Triclinic Hf2Pt4Se8TeS3 from first principles

This crystal was derived from ZrPt2Se4Te2 (Cm; itself made from PtSe2 by substitution) by replacing Zr by Hf, then replacing 75% of the Te by S in an ordered pattern.

Structure relaxed by rev-vdW-DF2 in the program VASP. Also run on that structure: the hybrid HSE06+D3(BJ) (VASP) and r2SCAN+D3(BJ) (VASP).

Computing times, on virtual CPUs of a shared AMD EPYC server
Method | k-points | One run
rev-vdW-DF2 (VASP) | 5×5×3 | 3.6 min on 8 CPUs
r2SCAN+D3(BJ) (VASP) | 5×5×3 | 4.2 min on 8 CPUs
HSE06+D3(BJ) (VASP) | 3×3×2 | 20 min on 16 CPUs
One run is the wall time to compute the 18-atom cell from scratch, at fixed geometry with those k-points, plus any analysis of its bands, orbitals and charges, which differs between methods.

Spin-orbit coupling is left out of the properties listed below, though the crystal holds Pt and Te. The formation energy's elemental references include the S8 molecule.

The crystal is triclinic (P1). Its primitive cell in POSCAR format:
Hf2Pt4Se8TeS3
1.0
0.8597 -3.6153 -5.9593
0.5942 -3.6699 5.9603
-9.4226 0.0113 0.0779
Se Hf S Te Pt
8 2 3 1 4
Direct
0.8935 0.6616 0.1054
0.3901 0.1629 0.1099
0.5899 0.8605 0.9077
0.0926 0.3642 0.9064
0.2154 0.9918 0.4363
0.7264 0.5028 0.4366
0.0857 0.8041 0.778
0.5936 0.2976 0.7845
0.1825 0.182 0.694
0.6653 0.6642 0.6945
0.4456 0.6531 0.2089
0.9512 0.1586 0.2083
0.2789 0.4978 0.5526
0.7399 0.0324 0.5459
0.999 0.9974 0.9895
0.4982 0.4955 0.9901
0.823 0.8382 0.3223
0.3291 0.3353 0.329

Property | Method and value
Band gap (eV) | rev-vdW-DF2 gives 0.49, HSE06+D3(BJ) gives 1.04, r2SCAN+D3(BJ) gives 0.68
Formation energy (eV/atom) | rev-vdW-DF2 gives −0.659
Volume per atom (Å³) | rev-vdW-DF2 gives 22.72
Harmonic-mean hole mass (m_e) | rev-vdW-DF2 gives 0.87

In rev-vdW-DF2 the gap is indirect; the valence edge is mainly Se p and S p; the conduction edge is mainly Pt d and Se p.